Monoclinic Ti2Ta3 from first principles

This crystal was derived from Nb2Mo3 (C2/m; itself made from Mo by substitution) by replacing Mo by Ta, then replacing Nb by Ti.

Method
Our DFT code relaxed the cell in r2SCAN, with our DFT code's soft PAW datasets, plane waves to 500 eV, Gaussian smearing of 0.1 eV. A copy was also relaxed with the hybrid HSE06 (our DFT code), PBEsol (our DFT code) and the machine-learned potential SevenNet-0.

Computing times, on virtual CPUs of a shared AMD EPYC server
Method | k-points | One run
r2SCAN (our DFT code) | 8×8×13 | 81 s on 1 CPU
PBEsol (our DFT code) | 8×8×13 | 54 s on 1 CPU
r2SCAN+SOC (our DFT code) | 8×8×13 | 93 s on 2 CPUs
OFR2 (VASP) | 8×8×13 | not given
HSE06 (our DFT code) | 7×7×11 | 47 s on 6 CPUs
SevenNet-0 | n/a | under 1 s on 1 CPU
PBEsol+DMFT (w2dynamics) | 12×8×8 | not given
One run is the wall time to compute the 5-atom cell from scratch, at fixed geometry with those k-points, plus any analysis of its bands, orbitals and charges, which differs between methods. DMFT's k-points and times are for primitive cells, which can have fewer atoms, and one run covers its bands and all the iterations of its loop.

HSE06 tends to make a metal's bands too wide and its moments too large, so a GGA is often nearer to measurement. The density of states is a broadened average over interpolated bands, and can be 20% or more from the value at the Fermi level itself.

Structure
The crystal is monoclinic (C2/m). Its primitive cell in extended XYZ format, in Å:
5
Lattice="6.7195 -2.33 0.1348 6.7195 2.33 0.1348 -0.3392 0 2.8192" pbc="T T T"
Ti 1.235 0 1.309
Ti 11.865 0 1.78
Ta 9.139 0 2.535
Ta 6.719 0 0.135
Ta 3.96 0 0.553

Properties
Property | r2SCAN | HSE06 | PBEsol | SevenNet-0
Formation energy (eV/atom) | 0.061 | 0.072 | 0.052 | −0.012
Volume per atom (Å³) | 17.70 | 17.77 | 17.20 | 17.86
Bulk modulus (GPa) | n/a | 167 | 166 | 154
Density of states at E_F (states/eV per atom) | 1.43 | 0.99 | 1.65 | n/a
Shear modulus (GPa) | n/a | 57 | 49 | 13
Debye temperature from elasticity (K) | n/a | 280 | 258 | 135
Highest phonon at Γ (cm⁻¹) | 218 | 228 | 206 | 160

It has no band gap in r2SCAN, and the states at the Fermi level are mainly Ti d and Ta d. It has none in HSE06 either. Dynamical mean-field theory (PBEsol+DMFT in w2dynamics; U = 3.7 eV and J = 0.57 eV on Ti d) describes the paramagnet at 600 K. Such results depend on U and J. The paramagnet is a Fermi liquid. It has a mass enhancement of 1.1 and no large unscreened d moment.

Stability
At 0 K, r2SCAN finds no imaginary vibration at the zone centre, though HSE06 finds it unstable, with imaginary vibration at the zone centre (down to 93i cm⁻¹). In r2SCAN it is unstable against its elements.